Relaxed structures: CdInGaSe2Te2

In CdInGaSe2Te2, one Se atom in 10 was replaced by S or Br. All runs used one cell of 35 atoms, in which the atoms and the lattice relaxed.

CdInGaSe2Te2 (C2), relaxed in HISS+SOC:
{"group": "C2", "cell": {"a": 8.518, "b": 11.42, "c": 6.121, "beta": 133.18}, "sites": [["Cd", "2a", 0, 0.9987, 0], ["Ga", "2b", 0, 0.2633, 0.5], ["In", "2a", 0, 0.5013, 0], ["Se", "4c", 0.2316, 0.365, 0.9745], ["Te", "4c", 0.2352, 0.6472, 0.4967]]}

S substituting for Se in CdInGaSe2Te2 (C2), 1 in 10, relaxed in r2SCAN:
35
Lattice="8.6065 -5.7163 4.5216 -8.6085 -5.7099 -4.5095 4.1724 5.7232 -8.9538" pbc="T T T"
Te -0.263 1.689 -11.207
S -2.307 -1.487 -9.197
Cd -0.16 -0.07 -8.976
In 4.164 0.035 -8.935
Se 2.074 -1.551 -8.84
Te -4.215 -3.992 -6.726
Te -0.221 -3.99 -6.722
Te 4.331 -4.018 -6.693
Ga 2.062 -2.705 -6.698
Te 0.038 1.66 -6.738
Te 4.068 1.725 -6.702
Ga 6.329 3.052 -6.673
Se -2.227 -7.27 -4.591
Se 2.047 -1.553 -4.554
In -4.323 -5.692 -4.502
Cd -0.043 -5.717 -4.481
In 4.264 -5.736 -4.482
Se 10.593 -1.544 -4.522
In -0.056 0.012 -4.478
Cd 4.227 -0.001 -4.461
Se 2.141 -7.273 -4.371
Se -2.16 -1.551 -4.365
Se 6.409 -1.551 -4.363
In 8.499 0.032 -4.442
Ga 2.115 -8.411 -2.219
Te 4.143 -4.051 -2.25
Te 0.101 -4.014 -2.219
Ga -2.172 -2.711 -2.227
Ga 6.396 -2.712 -2.223
Se 2.088 -7.262 -0.072
Cd 4.269 -5.71 0.044
Cd 0.008 -0.014 -0.013
Se 2.192 -1.56 0.108
Te 4.423 -3.989 2.292
Te 8.453 -4.008 2.267

S substituting for Se in CdInGaSe2Te2 (C2), 1 in 10, relaxed in PBEsol:
35
Lattice="8.4509 -5.6702 4.4486 -8.4528 -5.6637 -4.4366 4.1014 5.677 -8.8176" pbc="T T T"
Te -0.318 1.707 -11.026
S -2.25 -1.506 -9.002
Se 2.028 -1.572 -8.759
Cd -0.154 -0.06 -8.84
In 4.092 0.04 -8.798
Te 4.321 -3.955 -6.602
Te -4.074 -3.931 -6.632
Te -0.279 -3.929 -6.607
Ga 2.027 -2.689 -6.594
Te 0.103 1.675 -6.645
Te 3.933 1.741 -6.59
Ga 6.22 3.021 -6.573
Se -2.173 -7.243 -4.464
Se 2.093 -7.248 -4.359
Cd -0.039 -5.664 -4.412
In 4.19 -5.684 -4.416
In -4.242 -5.641 -4.431
Se -2.131 -1.573 -4.352
Se 2.023 -1.573 -4.429
Se 6.286 -1.57 -4.353
Se 10.418 -1.564 -4.4
In -0.054 0.016 -4.409
Cd 4.153 0.006 -4.394
In 8.349 0.037 -4.376
Ga 2.077 -8.349 -2.184
Te 0.166 -3.952 -2.195
Te 4.005 -3.989 -2.206
Ga -2.131 -2.694 -2.191
Ga 6.282 -2.694 -2.192
Se 2.06 -7.237 -0.016
Cd 4.192 -5.66 0.043
Cd 0.008 -0.008 -0.013
Se 2.143 -1.58 0.052
Te 4.409 -3.929 2.244
Te 8.234 -3.947 2.239

S substituting for Se in CdInGaSe2Te2 (C2), 1 in 10, relaxed in HISS+SOC:
35
Lattice="8.5539 -5.6972 4.51 -8.556 -5.6893 -4.4959 4.1387 5.7049 -8.9141" pbc="T T T"
Te -0.256 1.673 -11.165
S -2.303 -1.458 -9.18
Cd -0.164 -0.066 -8.939
In 4.129 0.04 -8.894
Se 2.058 -1.531 -8.786
Te -4.207 -3.995 -6.695
Te -0.209 -3.994 -6.694
Te 4.285 -4.015 -6.658
Ga 2.044 -2.692 -6.668
Te 0.021 1.644 -6.705
Te 4.048 1.706 -6.673
Ga 6.281 3.046 -6.64
Se -2.222 -7.232 -4.586
In -4.299 -5.671 -4.483
Cd -0.044 -5.702 -4.458
In 4.233 -5.709 -4.459
Se 2.023 -1.535 -4.55
Se 10.516 -1.525 -4.513
In -0.06 0.017 -4.46
Cd 4.196 -0.004 -4.439
In 8.44 0.034 -4.417
Se 2.134 -7.237 -4.334
Se -2.143 -1.533 -4.337
Se 6.371 -1.534 -4.323
Ga 2.1 -8.38 -2.206
Te 0.086 -4.014 -2.205
Te 4.127 -4.049 -2.239
Ga -2.159 -2.698 -2.222
Ga 6.352 -2.699 -2.208
Se 2.068 -7.224 -0.085
Cd 4.241 -5.693 0.047
Cd 0.008 -0.015 -0.013
Se 2.182 -1.544 0.125
Te 4.381 -3.991 2.291
Te 8.412 -4.008 2.26

S substituting for Se in CdInGaSe2Te2 (C2), 1 in 10, relaxed in HSE06:
35
Lattice="8.6015 -5.7401 4.5287 -8.6036 -5.7319 -4.5141 4.165 5.7481 -8.957" pbc="T T T"
Te -0.262 1.691 -11.218
S -2.31 -1.474 -9.211
Cd -0.161 -0.06 -8.981
In 4.155 0.039 -8.936
Se 2.07 -1.548 -8.838
Te -4.222 -4.021 -6.724
Te -0.215 -4.02 -6.725
Te 4.318 -4.04 -6.69
Ga 2.056 -2.713 -6.7
Te 0.03 1.661 -6.736
Te 4.067 1.723 -6.705
Ga 6.32 3.068 -6.672
Se -2.231 -7.291 -4.596
Se 2.038 -1.552 -4.562
In 4.259 -5.754 -4.482
In -4.323 -5.715 -4.502
Cd -0.043 -5.741 -4.479
Se 10.58 -1.541 -4.528
In -0.059 0.015 -4.481
Cd 4.221 0 -4.461
Se 2.145 -7.296 -4.364
Se 6.405 -1.55 -4.355
Se -2.157 -1.549 -4.366
In 8.49 0.033 -4.44
Te 4.144 -4.074 -2.251
Ga 2.113 -8.444 -2.216
Te 0.094 -4.04 -2.215
Ga -2.171 -2.719 -2.232
Ga 6.389 -2.72 -2.22
Se 2.082 -7.283 -0.076
Cd 4.265 -5.732 0.046
Cd 0.008 -0.012 -0.013
Se 2.192 -1.561 0.117
Te 4.412 -4.017 2.3
Te 8.453 -4.034 2.269

Br substituting for Se in CdInGaSe2Te2 (C2), 1 in 10, relaxed in r2SCAN:
35
Lattice="8.7339 -5.7354 4.4557 -8.706 -5.7354 -4.5087 4.2805 5.6846 -8.9856" pbc="T T T"
Te -0.202 1.68 -11.284
Br -2.039 -1.583 -9.372
Cd 0.213 0.121 -8.986
Cd 4.252 -5.817 -8.93
Se 2.206 -1.596 -8.935
Ga 6.597 2.783 -6.986
Te -4.313 -4.002 -6.781
Te -0.138 -4.05 -6.802
Ga 2.156 -2.759 -6.776
Te 4.261 1.652 -6.782
Te 4.399 -4.083 -6.715
Te 0.002 1.694 -6.67
Se -2.248 -7.27 -4.601
Se 2.114 -1.564 -4.646
Se 10.773 -1.64 -4.623
In -4.351 -5.711 -4.545
Cd -0.064 -5.732 -4.504
In 8.661 -0.069 -4.481
In -0.022 -0.042 -4.464
Cd 4.322 -0.045 -4.486
Se 2.051 -7.344 -4.429
In 4.207 -5.758 -4.369
Se -2.136 -1.604 -4.42
Se 6.515 -1.588 -4.382
Ga 2.1 -8.486 -2.302
Ga -2.194 -2.712 -2.256
Te 0.088 -4.012 -2.248
Te 4.146 -3.925 -2.158
Ga 6.451 -2.718 -2.225
Se 2.155 -7.317 -0.161
Cd 4.392 -5.82 -0.085
In 0.058 -5.746 -0.041
Se 2.206 -1.508 0.046
Te 4.575 -4.139 2.204
Te 8.576 -4.12 2.246

Br substituting for Se in CdInGaSe2Te2 (C2), 1 in 10, relaxed in PBEsol:
35
Lattice="8.5569 -5.6984 4.3965 -8.5331 -5.6993 -4.443 4.1849 5.654 -8.8408" pbc="T T T"
Te -0.275 1.699 -11.089
Br -2.087 -1.537 -9.184
Cd 4.165 -5.769 -8.8
Se 2.115 -1.626 -8.848
Cd 0.176 0.122 -8.834
Ga 6.424 2.764 -6.873
Te -4.152 -3.964 -6.681
Te -0.212 -4.004 -6.674
Ga 2.091 -2.738 -6.662
Te 4.076 1.658 -6.66
Te 4.369 -4.012 -6.63
Te 0.085 1.727 -6.563
Se -2.186 -7.264 -4.469
In -4.261 -5.676 -4.461
Se 10.568 -1.657 -4.487
Se 2.075 -1.595 -4.504
Se 2.046 -7.324 -4.41
Cd -0.047 -5.704 -4.434
Se -2.106 -1.625 -4.405
Se 6.371 -1.616 -4.363
In 8.484 -0.06 -4.404
In -0.027 -0.031 -4.386
Cd 4.231 -0.044 -4.411
In 4.098 -5.651 -4.311
Ga 2.078 -8.438 -2.254
Te 0.154 -3.975 -2.224
Ga -2.147 -2.707 -2.224
Ga 6.332 -2.702 -2.183
Te 4.003 -3.879 -2.098
Se 2.123 -7.304 -0.093
Cd 4.3 -5.774 -0.053
In 0.039 -5.719 -0.04
Se 2.15 -1.536 -0.027
Te 4.54 -4.064 2.178
Te 8.339 -4.04 2.228

Br substituting for Se in CdInGaSe2Te2 (C2), 1 in 10, relaxed in HSE06:
35
Lattice="8.7493 -5.7601 4.4785 -8.724 -5.7559 -4.5211 4.2715 5.7161 -8.9901" pbc="T T T"
Te -0.204 1.682 -11.294
Br -2.133 -1.533 -9.379
Cd 0.191 0.134 -8.985
Cd 4.25 -5.841 -8.947
Se 2.187 -1.579 -8.936
Ga 6.578 2.811 -6.969
Te -0.139 -4.075 -6.802
Te -4.338 -4.04 -6.779
Ga 2.136 -2.755 -6.784
Te 4.26 1.649 -6.781
Te 4.383 -4.089 -6.734
Te -0.001 1.702 -6.668
Se 2.106 -1.562 -4.655
Se -2.259 -7.297 -4.612
Se 10.779 -1.63 -4.617
Cd -0.069 -5.765 -4.503
In -4.363 -5.741 -4.544
Cd 4.322 -0.051 -4.484
In 8.667 -0.063 -4.473
In -0.028 -0.039 -4.466
Se 2.072 -7.361 -4.412
In 4.157 -5.716 -4.392
Se -2.141 -1.601 -4.413
Se 6.525 -1.584 -4.37
Ga 2.108 -8.522 -2.283
Ga -2.193 -2.727 -2.259
Te 0.081 -4.043 -2.246
Ga 6.473 -2.725 -2.221
Te 4.182 -3.97 -2.144
Se 2.15 -7.338 -0.149
Cd 4.396 -5.852 -0.044
In 0.053 -5.769 -0.038
Se 2.216 -1.518 0.057
Te 4.567 -4.145 2.231
Te 8.599 -4.135 2.26
